Au2CuSn3 (P-31m)

The starting structure is that of AuSn (P6_3/mmc), with 1/3 of the Au replaced by Cu in one ordered arrangement.

Structure relaxed by PBE in the program VASP. Relaxed separately: the machine-learned potential PET-OMat-S and r2SCAN (VASP).

Computing times, on virtual CPUs of a shared server
Method | k-points | One run
PBE (VASP) | 5×5×6 | 3.4 min on 2 CPUs
r2SCAN (VASP) | 5×5×6 | 2.5 min on 12 CPUs
PET-OMat-S | n/a | under 1 s on 1 CPU
One run is the wall time to compute the 12-atom cell from scratch, at fixed geometry with those k-points, plus any analysis of its bands, orbitals and charges, which differs between methods.

The density of states is a broadened average over interpolated bands, and can be 20% or more from the value at the Fermi level itself.

Property | Method and value
Formation energy (eV/atom) | PBE gives −0.134, PET-OMat-S gives −0.154
Bulk modulus (GPa) | PET-OMat-S gives 73
Density of states within 0.4 eV of E_F (states/eV per atom) | PBE gives 0.38, r2SCAN gives 0.33
Shear modulus (GPa) | PET-OMat-S gives 22

At 0 K, PBE finds no imaginary vibration at the zone centre.

Trigonal, P-31m (No. 162), with a = 7.526 Å, c = 5.457 Å
Cu 2d (1/3, 2/3, 1/2)
Sn 6k (0, 0.3442, 0.266)
Au 2c (1/3, 2/3, 0), 1b (0, 0, 1/2), 1a (0, 0, 0)